Crystal record: NiRuAl3 (Cmme)

NiRuAl3 was modelled from Ru2Al3 (I4/mmm) by making a 2 + 2 superlattice of Ru and Ni (110) planes.

Method
The geometry is from r2SCAN (500 eV cutoff) under symmetry constraints. Values from the hybrid HSE06 and the machine-learned potential PET-OMat-S follow a separate relaxation.

Computing times, on virtual CPUs of a shared Intel Xeon server
Method | k-points | One run
r2SCAN | 7×7×4 | 3.7 min on 2 CPUs
HSE06 | 7×7×4 | 3.3 min on 12 CPUs
HSE03 | 7×7×4 | 3.5 min on 12 CPUs
PET-OMat-S | n/a | under 1 s on 1 CPU
One run is the wall time to compute the 20-atom cell from scratch, at fixed geometry with those k-points, plus any analysis of its bands, orbitals and charges, which differs between methods.

The properties listed below are for a state with no moment on Ni. HSE06 tends to make a metal's bands too wide and its moments too large, so a GGA is often nearer to measurement. The density of states is a broadened average over interpolated bands, and can be 20% or more from the value at the Fermi level itself.

Structure
The crystal is orthorhombic (Cmme). Its primitive cell in POSCAR format:
NiRuAl3
1.0
4.2663 0 0
-2.1332 7.1712 0
0 0 8.5443
Al Ni Ru
12 4 4
Direct
0 0 0.0035
0 0 0.5045
0.5 0 0.2465
0.5 0 0.7455
0.1863 0.3725 0.0121
0.1953 0.3907 0.4954
0.6863 0.3725 0.2379
0.6953 0.3907 0.7546
0.8137 0.6275 0.0121
0.8047 0.6093 0.4954
0.3137 0.6275 0.2379
0.3047 0.6093 0.7546
0.4015 0.8029 0.9901
0.9015 0.8029 0.2599
0.5985 0.1971 0.9901
0.0985 0.1971 0.2599
0.3937 0.7874 0.4951
0.8937 0.7874 0.7549
0.6063 0.2126 0.4951
0.1063 0.2126 0.7549

Properties
Method | Formation energy (eV/atom) | Volume per atom (Å³) | Density of states within 0.4 eV of E_F (states/eV per atom)
r2SCAN | −0.648 | 13.07 | 0.37
HSE06 | −0.728 | 13.04 | 0.28
PET-OMat-S | −0.600 | 13.37 | n/a

It has no band gap in r2SCAN, and the states at the Fermi level are mainly Ni d, Al p and Ru d. It has none in HSE06 or HSE03 either.

Stability
At 0 K, PET-OMat-S finds it unstable against strain.